Relaxed structures: In2Ga2AlP5

The amount of Si in In2Ga2AlP5 was varied, by putting it in place of one P atom (next to 1 Ga and 3 In) in cells of 40 and 10 atoms. In each cell the atoms and the lattice relaxed.

Si substituting for P (next to 1 Ga and 3 In) in In2Ga2AlP5 (R3m), 5% Si, spin-polarized, relaxed in PBE (VASP):
{"group": "R3m", "cell": {"a": 8.026, "c": 49.66}, "sites": [["Al", "3a", 0, 0, 0.8973], ["Al", "9b", 0.1672, 0.3344, 0.2299], ["Ga", "3a", 0, 0, 0.104], ["Ga", "3a", 0, 0, 0.4999], ["Ga", "9b", 0.0018, 0.5009, 0.5003], ["Ga", "9b", 0.1668, 0.3337, 0.4368], ["In", "3a", 0, 0, 0.2957], ["In", "3a", 0, 0, 0.7025], ["In", "9b", 0.0011, 0.5006, 0.2971], ["In", "9b", 0.0013, 0.5006, 0.7011], ["P", "3a", 0, 0, 0.2441], ["P", "3a", 0, 0, 0.4518], ["P", "3a", 0, 0, 0.6508], ["P", "3a", 0, 0, 0.8494], ["P", "9b", 0.0007, 0.5003, 0.2451], ["P", "9b", 0.0011, 0.5006, 0.4523], ["P", "9b", 0.0021, 0.5011, 0.0552], ["P", "9b", 0.1669, 0.3339, 0.182], ["P", "9b", 0.1682, 0.3363, 0.983], ["Si", "3a", 0, 0, 0.056]]}

Si substituting for P (next to 1 Ga and 3 In) in In2Ga2AlP5 (R3m), 20% Si, relaxed in PBE (VASP):
10
Lattice="-3.983 0 0 1.9915 -3.4494 0 1.9915 1.1498 16.8905" pbc="T T T"
P 0 0 2.334
Ga -1.992 -1.15 3.117
Si -1.992 -1.15 5.561
In 0 -2.3 6.82
P 0 -2.3 9.358
In 0 0 10.373
P 0 0 12.947
Al 1.992 -1.15 13.694
P 1.992 -1.15 16.072
Ga 0 -2.3 16.843
